Relaxed structures: Cd3Se2Te

One point defect at a time was put into Cd3Se2Te: Se vacancy; Se interstitial; Te interstitial. The perfect cell has 30 atoms. Its lattice was held, and the atoms relaxed.

Cd3Se2Te (I-4m2), relaxed in HSE06:
{"group": "I-4m2", "cell": {"a": 4.451, "c": 18.783}, "sites": [["Cd", "2b", 0, 0, 0.5], ["Cd", "4e", 0, 0, 0.1586], ["Se", "4f", 0, 0.5, 0.0791], ["Te", "2d", 0, 0.5, 0.75]]}

A neutral Se vacancy in Cd3Se2Te (I-4m2), 30-atom cell, relaxed in HSE06:
29
Lattice="4.4514 8.9029 0 -8.9029 4.4514 0 2.2257 -6.6771 9.3913" pbc="T T T"
Cd -2.236 6.641 0.066
Cd -6.69 6.69 0.074
Cd -2.53 2.218 0.448
Se -4.458 6.445 1.542
Se -0.007 6.894 1.542
Se -4.507 11.094 1.533
Se -0.028 2.291 1.558
Cd -4.241 0.59 2.69
Cd -4.266 3.867 2.757
Cd 0.094 0.053 3.047
Cd 0.016 4.598 3.004
Cd -4.373 8.749 2.966
Te -2.054 8.978 4.542
Te 2.403 -0.111 4.635
Te -2.215 -0.018 4.665
Te 2.284 4.44 4.678
Te -2.24 4.479 4.709
Cd 2.339 2.171 6.348
Cd -2.171 -2.251 6.427
Cd -2.228 2.197 6.374
Cd -2.295 6.807 6.352
Cd 2.154 -2.293 6.451
Se -4.479 -2.194 7.864
Se -4.455 2.217 7.924
Se 0.044 2.159 7.858
Se -0.036 -2.331 8.047
Se 4.442 2.347 8.006
Cd -0.51 4.425 9.029
Cd 4.378 0.025 9.386

A neutral Se vacancy in Cd3Se2Te (I-4m2), 30-atom cell, relaxed in PBEsol:
29
Lattice="4.4078 8.8157 0 -8.8157 4.4078 0 2.2039 -6.6117 9.279" pbc="T T T"
Cd -6.627 6.626 0.082
Cd -2.219 6.574 0.073
Cd -2.544 2.2 0.477
Se -0.044 2.28 1.542
Se -4.419 6.348 1.541
Se -0.008 6.858 1.533
Se -4.465 10.981 1.528
Cd -4.187 0.63 2.624
Cd -4.212 3.768 2.686
Cd -4.317 8.649 2.93
Cd 0.103 0.058 3.017
Cd 0.011 4.571 2.969
Te -2.004 8.889 4.471
Te 2.407 -0.122 4.568
Te -2.201 -0.014 4.599
Te -2.237 4.445 4.645
Te 2.266 4.398 4.617
Cd 2.325 2.142 6.264
Cd -2.204 2.184 6.299
Cd -2.281 6.748 6.283
Cd 2.124 -2.281 6.374
Cd -2.15 -2.225 6.353
Se -4.437 -2.167 7.767
Se 0.052 2.122 7.756
Se -4.414 2.196 7.83
Se 4.396 2.343 7.926
Se -0.036 -2.32 7.964
Cd -0.508 4.374 8.916
Cd 4.338 0.028 9.276

A neutral Se vacancy in Cd3Se2Te (I-4m2), 30-atom cell, relaxed in r2SCAN:
29
Lattice="4.4494 8.8989 0 -8.8989 4.4494 0 2.2247 -6.6742 9.3607" pbc="T T T"
Cd -2.236 6.634 0.07
Cd -6.69 6.69 0.081
Cd -2.571 2.22 0.482
Se -0.042 2.297 1.546
Se -4.458 6.424 1.543
Se -0.006 6.906 1.538
Se -4.503 11.087 1.532
Cd -4.232 0.619 2.654
Cd -4.256 3.825 2.721
Cd 0.102 0.06 3.034
Cd 0.016 4.605 2.989
Cd -4.362 8.735 2.95
Te -2.037 8.973 4.518
Te 2.416 -0.117 4.614
Te -2.216 -0.017 4.642
Te 2.287 4.438 4.66
Te -2.247 4.484 4.69
Cd 2.346 2.165 6.327
Cd -2.3 6.811 6.34
Cd 2.145 -2.299 6.434
Cd -2.168 -2.247 6.41
Cd -2.224 2.199 6.356
Se -4.476 -2.191 7.842
Se 0.051 2.15 7.833
Se -4.453 2.217 7.901
Se -0.037 -2.341 8.033
Se 4.44 2.361 7.994
Cd -0.513 4.419 8.993
Cd 4.379 0.029 9.354

A neutral Se interstitial in Cd3Se2Te (I-4m2), 30-atom cell, relaxed in HSE06:
31
Lattice="4.4514 8.9029 0 -8.9029 4.4514 0 2.2257 -6.6771 9.3913" pbc="T T T"
Se 0.399 10.141 0.933
Se -4.402 6.855 1.436
Se 0.18 2.137 1.503
Se -0.04 6.434 1.459
Se 4.192 6.743 1.508
Se -5.49 2.692 2.121
Cd 0.02 -0.022 3.047
Cd 0.08 4.301 3.003
Cd -4.413 9.023 2.974
Cd -4.447 4.88 3.141
Cd 0.17 8.532 3.054
Te -2.15 8.92 4.614
Te -2.177 4.413 4.655
Te 2.284 4.446 4.718
Te -2.162 -0.022 4.797
Te 2.186 0.159 4.827
Cd 2.273 -2.2 6.312
Cd -2.177 6.687 6.279
Cd -2.258 2.243 6.432
Cd -2.149 -2.275 6.452
Cd 2.186 2.357 6.584
Se -4.441 -2.175 7.813
Se 4.55 2.188 7.813
Se 0.084 -2.208 7.894
Se -4.474 2.214 7.87
Se -0.084 2.335 7.968
Cd 0.358 -4.432 9.275
Cd -4.36 -0.004 9.339
Cd 4.321 -0.005 9.307
Cd -0.342 4.623 9.349
Cd 0.026 0.05 9.355

A neutral Se interstitial in Cd3Se2Te (I-4m2), 30-atom cell, relaxed in PBEsol:
31
Lattice="4.4078 8.8157 0 -8.8157 4.4078 0 2.2039 -6.6117 9.279" pbc="T T T"
Cd -2.517 11.197 0
Se 0.348 10.039 0.853
Se -0.053 6.355 1.438
Se -4.354 6.807 1.393
Se 0.18 2.104 1.499
Se 4.141 6.67 1.487
Se -5.453 2.652 2.195
Cd -4.351 8.935 2.94
Cd 0.036 -0.042 3.018
Cd 0.087 4.25 2.98
Cd 0.187 8.458 2.98
Cd -4.378 4.853 3.072
Te -2.153 4.372 4.604
Te -2.107 8.822 4.552
Te -2.141 -0.016 4.731
Te 2.277 4.396 4.658
Te 2.188 0.158 4.764
Cd 2.242 -2.188 6.225
Cd -2.156 6.621 6.218
Cd -2.134 -2.252 6.366
Cd -2.25 2.222 6.358
Cd 2.157 2.338 6.516
Se -4.391 -2.164 7.73
Se 4.496 2.176 7.734
Se 0.082 -2.186 7.79
Se -4.446 2.191 7.776
Se -0.094 2.327 7.871
Cd 0.347 -4.372 9.193
Cd -4.326 -0.005 9.224
Cd 4.262 -0.005 9.192
Cd 0.032 0.057 9.214

A neutral Se interstitial in Cd3Se2Te (I-4m2), 30-atom cell, relaxed in r2SCAN:
31
Lattice="4.4494 8.8989 0 -8.8989 4.4494 0 2.2247 -6.6742 9.3607" pbc="T T T"
Se 0.396 10.154 0.895
Se -0.049 6.421 1.448
Se -4.398 6.861 1.42
Se 0.193 2.123 1.503
Se 4.17 6.742 1.508
Se -5.483 2.697 2.14
Cd 0.091 4.289 2.992
Cd 0.169 8.536 3.016
Cd -4.407 9.022 2.961
Cd 0.027 -0.03 3.051
Cd -4.45 4.9 3.132
Te -2.175 4.398 4.629
Te -2.145 8.905 4.596
Te 2.289 4.44 4.706
Te -2.173 -0.019 4.777
Te 2.186 0.175 4.833
Cd 2.269 -2.204 6.282
Cd -2.158 6.669 6.254
Cd -2.149 -2.273 6.43
Cd -2.272 2.242 6.416
Cd 2.183 2.375 6.599
Se -4.432 -2.189 7.795
Se -4.484 2.209 7.849
Se 4.564 2.186 7.783
Se 0.085 -2.209 7.864
Se -0.101 2.339 7.948
Cd 0.377 -4.426 9.245
Cd -4.354 -0.012 9.301
Cd 0.026 0.05 9.31
Cd 4.304 0 9.268
Cd -0.348 4.618 9.342

A neutral Te interstitial in Cd3Se2Te (I-4m2), 30-atom cell, relaxed in HSE06:
31
Lattice="4.4514 8.9029 0 -8.9029 4.4514 0 2.2257 -6.6771 9.3913" pbc="T T T"
Cd -6.602 6.601 0.016
Se -3.97 3.363 0.876
Se -4.409 6.985 1.436
Se 0.136 2.091 1.538
Se -0.115 6.356 1.465
Se 4.188 6.718 1.499
Te -5.414 1.772 2.239
Cd -0.008 4.238 3.05
Cd 0.035 -0.079 3.06
Cd -4.285 4.917 3.051
Cd -4.479 9.065 3.064
Cd 0.06 8.275 3.196
Te 2.329 0.074 4.657
Te 2.204 4.445 4.75
Te -2.185 -0.172 4.782
Te -2.193 4.401 4.788
Te -2.29 8.721 4.803
Cd 2.368 -2.234 6.224
Cd -2.327 2.11 6.371
Cd 2.201 2.224 6.428
Cd -2.201 -2.347 6.589
Cd -2.274 6.553 6.578
Se 0.18 -2.197 7.755
Se -0.069 2.153 7.804
Se -4.476 2.14 7.897
Se -4.484 -2.329 7.989
Se 4.373 2.165 7.984
Cd 0.363 -4.459 9.252
Cd -0.031 -0.037 9.307
Cd -0.339 4.268 9.336
Cd 4.278 -0.106 9.38

A neutral Te interstitial in Cd3Se2Te (I-4m2), 30-atom cell, relaxed in PBEsol:
31
Lattice="4.4078 8.8157 0 -8.8157 4.4078 0 2.2039 -6.6117 9.279" pbc="T T T"
Cd -6.548 6.53 0.017
Se -3.991 3.342 0.786
Se -0.129 6.261 1.423
Se -4.368 6.947 1.4
Se 0.136 2.06 1.544
Se 4.147 6.673 1.476
Te -5.362 1.751 2.295
Cd 0 4.193 3.032
Cd -4.232 4.869 2.961
Cd -4.418 9.003 3.025
Cd 0.04 -0.087 3.057
Cd 0.096 8.161 3.126
Te 2.334 0.079 4.595
Te -2.162 -0.184 4.749
Te -2.187 4.358 4.719
Te 2.197 4.416 4.692
Te -2.246 8.628 4.729
Cd 2.355 -2.215 6.133
Cd -2.312 2.095 6.296
Cd 2.184 2.21 6.345
Cd -2.192 -2.334 6.544
Cd -2.273 6.481 6.507
Se 0.188 -2.185 7.656
Se -0.066 2.147 7.704
Se -4.439 2.114 7.807
Se -4.461 -2.313 7.901
Se 4.318 2.158 7.901
Cd 0.359 -4.404 9.175
Cd -0.045 -0.035 9.168
Cd 4.232 -0.103 9.26
Cd -0.304 4.219 9.261

A neutral Te interstitial in Cd3Se2Te (I-4m2), 30-atom cell, relaxed in r2SCAN:
31
Lattice="4.4494 8.8989 0 -8.8989 4.4494 0 2.2247 -6.6742 9.3607" pbc="T T T"
Cd -6.6 6.595 0.015
Se -3.966 3.366 0.84
Se -4.404 7.013 1.412
Se 0.14 2.082 1.539
Se -0.132 6.324 1.453
Se 4.174 6.726 1.493
Te -5.375 1.755 2.247
Cd -4.287 4.934 3.007
Cd 0.027 -0.082 3.065
Cd -0.014 4.22 3.055
Cd -4.471 9.08 3.061
Cd 0.073 8.233 3.185
Te 2.334 0.095 4.635
Te 2.203 4.454 4.738
Te -2.186 -0.182 4.788
Te -2.215 4.39 4.767
Te -2.285 8.696 4.789
Cd 2.395 -2.231 6.164
Cd -2.33 2.108 6.361
Cd 2.202 2.236 6.416
Cd -2.205 -2.355 6.605
Cd -2.298 6.527 6.573
Se 0.208 -2.185 7.698
Se -0.069 2.167 7.78
Se -4.482 2.137 7.874
Se -4.501 -2.331 7.969
Se 4.356 2.173 7.981
Cd 0.39 -4.428 9.207
Cd 4.26 -0.111 9.35
Cd -0.033 -0.037 9.254
Cd -0.332 4.269 9.332
